Relaxed structures: Ti2AlN

In Ti2AlN, a fraction x of the N atoms was replaced by C. Every composition used one cell of 24 atoms with 6 of these sites, and the atoms and the lattice relaxed.

Ti2AlN (P63/mmc), relaxed in rMS-RPBEl (VASP):
{"group": "P6_3/mmc", "cell": {"a": 2.996, "c": 13.663}, "sites": [["Al", "2d", "1/3", "2/3", 0.75], ["N", "2a", 0, 0, 0], ["Ti", "4f", "1/3", "2/3", 0.0859]]}

Ti12Al6CN5 (P-31m), relaxed in PBEsol (VASP):
{"group": "P-31m", "cell": {"a": 5.16, "c": 13.531}, "sites": [["Al", "6k", 0, 0.333, 0.2504], ["C", "1a", 0, 0, 0], ["N", "1b", 0, 0, 0.5], ["N", "2c", "1/3", "2/3", 0], ["N", "2d", "1/3", "2/3", 0.5], ["Ti", "6k", 0, 0.3333, 0.5848], ["Ti", "6k", 0, 0.336, 0.9153]]}

Ti12Al6CN5 (P-31m), relaxed in rMS-RPBEl (VASP):
{"group": "P-31m", "cell": {"a": 5.213, "c": 13.653}, "sites": [["Al", "6k", 0, 0.3332, 0.2504], ["C", "1a", 0, 0, 0], ["N", "1b", 0, 0, 0.5], ["N", "2c", "1/3", "2/3", 0], ["N", "2d", "1/3", "2/3", 0.5], ["Ti", "6k", 0, 0.3333, 0.5857], ["Ti", "6k", 0, 0.335, 0.9146]]}

Ti6Al3C2N (P6322), relaxed in PBEsol (VASP):
{"group": "P6_322", "cell": {"a": 5.233, "c": 13.535}, "sites": [["Al", "6g", 0, 0.3327, 0], ["C", "2b", 0, 0, 0.25], ["C", "2d", "1/3", "2/3", 0.75], ["N", "2c", "1/3", "2/3", 0.25], ["Ti", "12i", 0.0026, 0.3359, 0.3337]]}

Ti6Al3C2N (P6322), relaxed in rMS-RPBEl (VASP):
{"group": "P6_322", "cell": {"a": 5.284, "c": 13.664}, "sites": [["Al", "6g", 0, 0.3329, 0], ["C", "2b", 0, 0, 0.25], ["C", "2d", "1/3", "2/3", 0.75], ["N", "2c", "1/3", "2/3", 0.25], ["Ti", "12i", 0.0019, 0.3353, 0.3343]]}

Ti12Al6C5N (P-31m), relaxed in PBEsol (VASP):
{"group": "P-31m", "cell": {"a": 5.248, "c": 13.59}, "sites": [["Al", "6k", 0, 0.3341, 0.2508], ["C", "1a", 0, 0, 0], ["C", "2c", "1/3", "2/3", 0], ["C", "2d", "1/3", "2/3", 0.5], ["N", "1b", 0, 0, 0.5], ["Ti", "6k", 0, 0.3308, 0.583], ["Ti", "6k", 0, 0.3333, 0.9162]]}

Ti12Al6C5N (P-31m), relaxed in rMS-RPBEl (VASP):
{"group": "P-31m", "cell": {"a": 5.301, "c": 13.715}, "sites": [["Al", "6k", 0, 0.3339, 0.2507], ["C", "1a", 0, 0, 0], ["C", "2c", "1/3", "2/3", 0], ["C", "2d", "1/3", "2/3", 0.5], ["N", "1b", 0, 0, 0.5], ["Ti", "6k", 0, 0.3313, 0.5836], ["Ti", "6k", 0, 0.3333, 0.9158]]}

Ti2AlC (P63/mmc), relaxed in r2SCAN (VASP):
{"group": "P6_3/mmc", "cell": {"a": 3.056, "c": 13.731}, "sites": [["Al", "2d", "1/3", "2/3", 0.75], ["C", "2a", 0, 0, 0], ["Ti", "4f", "1/3", "2/3", 0.0836]]}

Ti2AlC (P63/mmc), relaxed in rMS-RPBEl (VASP):
{"group": "P6_3/mmc", "cell": {"a": 3.068, "c": 13.778}, "sites": [["Al", "2c", "1/3", "2/3", 0.25], ["C", "2a", 0, 0, 0], ["Ti", "4f", "1/3", "2/3", 0.5836]]}
